Cubic YZnAgSn from first principles

YZnAgSn was modelled from YPdAgSn (F-43m) by replacing Pd by Zn.

Structure relaxed by r2SCAN in our DFT code. Relaxed separately: the hybrid HSE06 (our DFT code), PBEsol (our DFT code) and the machine-learned potential PET-OMat-S.

Computing times, on virtual CPUs of a shared AMD EPYC server
Method | k-points | One run
r2SCAN (our DFT code) | 9×9×9 | 35 s on 1 CPU
PBEsol (our DFT code) | 9×9×9 | 20 s on 1 CPU
r2SCAN-L (VASP) | 9×9×9 | not given
TPSS (VASP) | 9×9×9 | not given
HSE06 (our DFT code) | 9×9×9 | 1.9 min on 6 CPUs
PET-OMat-S | n/a | under 1 s on 1 CPU
One run is the wall time to compute the 4-atom cell from scratch, at fixed geometry with those k-points, plus any analysis of its bands, orbitals and charges, which differs between methods.

data_YZnAgSn
_symmetry_space_group_name_H-M 'F-43m'
_symmetry_Int_Tables_number 216
_cell_length_a 6.951
_cell_length_b 6.951
_cell_length_c 6.951
_cell_angle_alpha 90
_cell_angle_beta 90
_cell_angle_gamma 90
loop_
_atom_site_label
_atom_site_fract_x
_atom_site_fract_y
_atom_site_fract_z
Y1 0 0 0
Zn1 0.25 0.25 0.25
Ag1 0.25 0.25 0.75
Sn1 0 0 0.5

At 0 K, PBEsol finds no imaginary vibration at the zone centre, though PET-OMat-S finds a vibration that is very soft or unstable.

Property | r2SCAN | HSE06 | PBEsol | PET-OMat-S
Formation energy (eV/atom) | −0.300 | −0.323 | −0.353 | −0.341
Volume per atom (Å³) | 20.99 | 21.28 | 20.39 | 21.55
Bulk modulus (GPa) | n/a | 69 | 78 | 63
Shear modulus (GPa) | n/a | 13 | 17 | 7
Debye temperature from elasticity (K) | n/a | 161 | 185 | 122
Highest TO phonon at Γ (cm⁻¹) | n/a | 156 | 159 | 147

It has no band gap in r2SCAN. It has none in HSE06 either.